Cu2NF (P-4m2)

This crystal was modelled from Cu2NCl (C2; itself made from CuO by substitution) by replacing Cl by F.

Method
LDA: plane-wave DFT (Quantum ESPRESSO), gave the structure
PET-MAD-S 1.6: machine-learned potential, relaxed for itself

Computing times, on virtual CPUs of a shared server
Method | k-points | One run
LDA (Quantum ESPRESSO) | 13×13×7 | 1.9 min on 1 CPU
r2SCAN+D3(BJ) (VASP) | 13×13×7 | not given
PET-MAD-S 1.6 | n/a | under 1 s on 1 CPU
One run is the wall time to compute the 4-atom cell from scratch, at fixed geometry with those k-points, plus any analysis of its bands, orbitals and charges, which differs between methods.

The density of states is a broadened average over interpolated bands, and can be 20% or more from the value at the Fermi level itself. The Fermi velocity is from interpolated bands, which at times puts it 10 to 20% too low.

Structure
data_Cu2NF
_symmetry_space_group_name_H-M 'P-4m2'
_symmetry_Int_Tables_number 115
_cell_length_a 2.833
_cell_length_b 2.833
_cell_length_c 5.475
_cell_angle_alpha 90
_cell_angle_beta 90
_cell_angle_gamma 90
loop_
_atom_site_label
_atom_site_fract_x
_atom_site_fract_y
_atom_site_fract_z
N1 0.5 0.5 0
F1 0.5 0.5 0.5
Cu1 0.5 0 0.2142

Properties
Property | LDA | PET-MAD-S 1.6
Formation energy (eV/atom) | −0.307 | −0.228
Volume per atom (Å³) | 10.99 | 11.48
Bulk modulus (GPa) | n/a | 112
Density of states at E_F (states/eV per atom) | 0.31 | n/a
Highest phonon at Γ (cm⁻¹) | n/a | 662
Mean Fermi velocity (10⁵ m/s) | 3.7 | n/a

It has no band gap in LDA.

Stability
At 0 K, local-orbital PBE in the program SIESTA finds no imaginary vibration at the zone centre.